Relaxed structures: Al5PAs4

Films of Al5PAs4 with (100) faces were cut to different thicknesses. Each has the bulk's composition, and bare surfaces. Indices refer to the conventional cell of the ordered crystal (Imm2). On the cubic axes of the simpler crystal in which P and As aren't told apart, (100) is of the type {110}. The in-plane lattice was held at the bulk's, and all atoms relaxed.

Al5PAs4 (Imm2), relaxed in PBE (VASP):
{"group": "Imm2", "cell": {"a": 4.023, "b": 20.105, "c": 5.681}, "sites": [["Al", "2b", 0, 0.5, 0.0135], ["Al", "4d", 0, 0.0965, 0.9964], ["Al", "4d", 0, 0.2999, 0.9968], ["As", "4d", 0, 0.1985, 0.7498], ["As", "4d", 0, 0.4016, 0.7504], ["P", "2a", 0, 0, 0.7496]]}

The (100) surface of Al5PAs4 (Imm2), 4.0 Å film, relaxed in PBE (VASP):
20
Lattice="5.6809 0 0 0 20.1048 0 0 0 15.0105" pbc="T T F"
As 4.028 2.026 6.194
As 4.028 18.079 6.194
As 4.029 6.073 6.267
As 4.029 14.031 6.267
P 4.027 10.052 6.492
Al 3.05 0 7.168
Al 3.073 4.031 7.239
Al 3.073 16.074 7.239
Al 3.084 8.076 7.328
Al 3.084 12.029 7.328
Al 0.244 1.976 7.683
Al 0.244 18.128 7.683
Al 0.233 6.021 7.772
Al 0.21 10.052 7.843
Al 0.233 14.083 7.772
P 1.186 0 8.519
As 1.188 3.979 8.744
As 1.188 16.126 8.744
As 1.187 8.027 8.817
As 1.187 12.078 8.817

The (100) surface of Al5PAs4 (Imm2), 6.0 Å film, relaxed in PBE (VASP):
30
Lattice="5.6809 0 0 0 20.1048 0 0 0 17.021" pbc="T T F"
As 4.289 6.062 6.247
As 4.289 14.043 6.247
As 4.273 1.987 6.271
As 4.273 18.118 6.271
P 4.245 10.052 6.383
Al 3.007 0 6.929
Al 3.08 4.033 6.893
Al 3.082 8.09 6.899
Al 3.082 12.015 6.899
Al 3.08 16.072 6.893
P 1.216 0 8.51
Al 5.442 1.944 8.51
As 1.207 4.002 8.51
Al 5.411 6.033 8.51
As 1.206 8.056 8.51
Al 5.371 10.052 8.51
As 1.206 12.049 8.51
Al 5.411 14.072 8.51
As 1.207 16.103 8.51
Al 5.442 18.161 8.51
Al 3.007 0 10.092
Al 3.08 4.033 10.128
Al 3.082 8.09 10.122
Al 3.082 12.015 10.122
Al 3.08 16.072 10.128
P 4.245 10.052 10.638
As 4.273 1.987 10.75
As 4.289 6.062 10.774
As 4.289 14.043 10.774
As 4.273 18.118 10.75

The (100) surface of Al5PAs4 (Imm2), 8.0 Å film, relaxed in PBE (VASP):
40
Lattice="5.6809 0 0 0 20.1048 0 0 0 19.0315" pbc="T T F"
As 4.27 1.988 6.232
As 4.288 6.073 6.231
As 4.288 14.032 6.231
As 4.27 18.117 6.232
P 4.258 10.052 6.413
Al 3.079 0 7.028
Al 3.155 4.036 6.992
Al 3.14 8.09 7.023
Al 3.14 12.015 7.023
Al 3.155 16.069 6.992
Al 5.549 1.952 8.358
Al 5.521 6.035 8.384
Al 5.461 10.052 8.449
Al 5.521 14.07 8.384
Al 5.549 18.153 8.358
P 1.273 0 8.544
As 1.275 4.004 8.551
As 1.272 8.061 8.592
As 1.272 12.043 8.592
As 1.275 16.101 8.551
As 4.113 1.991 10.44
As 4.113 18.114 10.44
As 4.116 6.049 10.481
P 4.113 10.052 10.487
As 4.116 14.056 10.481
Al 2.621 0 10.582
Al 2.681 4.018 10.647
Al 2.681 16.087 10.647
Al 2.708 8.1 10.674
Al 2.708 12.004 10.674
Al 0.299 1.962 12.009
Al 0.314 6.017 12.039
Al 0.239 10.052 12.004
Al 0.314 14.088 12.039
Al 0.299 18.143 12.009
P 1.417 0 12.618
As 1.448 3.979 12.801
As 1.43 8.065 12.8
As 1.43 12.04 12.8
As 1.448 16.125 12.801
